Relaxed structures: Li2SrGa2

In Li2SrGa2, every Sr atom was replaced by Na or Ba. Each began in the structure of Li2SrGa2, and the atoms and the lattice relaxed within its symmetry.

Li2NaGa2 (I4/mmm), held on the lattice of Li2SrGa2, relaxed in PBEsol (VASP):
{"group": "I4/mmm", "cell": {"a": 4.795, "c": 9.287}, "sites": [["Ga", "4e", 0, 0, 0.3703], ["Li", "4d", 0, 0.5, 0.25], ["Na", "2a", 0, 0, 0]]}
